LiInCl2 (P4/mmm)

LiInCl2 was built from LiAgCl2 (P4/mmm; itself made from AgCl by substitution) by replacing Ag by In.

Method
The geometry is from PBEsol (VASP, 520 eV cutoff) under symmetry constraints. Single-point runs followed with the hybrid HSE06 (VASP). Values from the machine-learned potential PET-OMat-S follow a separate relaxation.

Computing times, on virtual CPUs of a shared server
Method | k-points | One run
PBEsol (VASP) | 9×9×4 | 70 s on 1 CPU
HSE06 (VASP) | 5×5×3 | 7.7 min on 2 CPUs
PET-OMat-S | n/a | under 1 s on 1 CPU
One run is the wall time to compute the 4-atom cell from scratch, at fixed geometry with those k-points, plus any analysis of its bands, orbitals and charges, which differs between methods.

A machine-learned potential finds that this structure, once disturbed, distorts and gains at least 167 meV per atom. The HSE06 k-mesh misses a band edge, which was reached by a step of 0.47 eV along the PBEsol bands. In PBEsol, the valence edge lies off the points of symmetry and was only roughly located, which at times puts the hole mass 10% or more off.

Structure
The crystal is tetragonal (P4/mmm). Its primitive cell in extended XYZ format, in Å:
4
Lattice="3.399 0 0 0 3.399 0 0 0 7.3671" pbc="T T T"
Li 0 0 3.684
Cl 1.7 1.7 2.109
Cl 1.7 1.7 5.258
In 0 0 0

Properties
Band gap (eV): PBEsol gives 1.51, HSE06 gives 2.35
Formation energy (eV/atom): PBEsol gives −1.153, PET-OMat-S gives −1.264
Volume per atom (Å³): PBEsol gives 21.28, PET-OMat-S gives 22.93
Harmonic-mean electron mass (m_e): PBEsol gives 0.388
Harmonic-mean hole mass (m_e): PBEsol gives 0.78
Highest TO phonon at Γ (cm⁻¹): PBEsol gives 219, PET-OMat-S gives 205

In PBEsol the gap is indirect; the valence edge is mainly Cl p and In s; the conduction edge is mainly In p and Cl p.

Stability
At 0 K, PBEsol finds it unstable, with imaginary vibration at the zone centre (down to 137i cm⁻¹).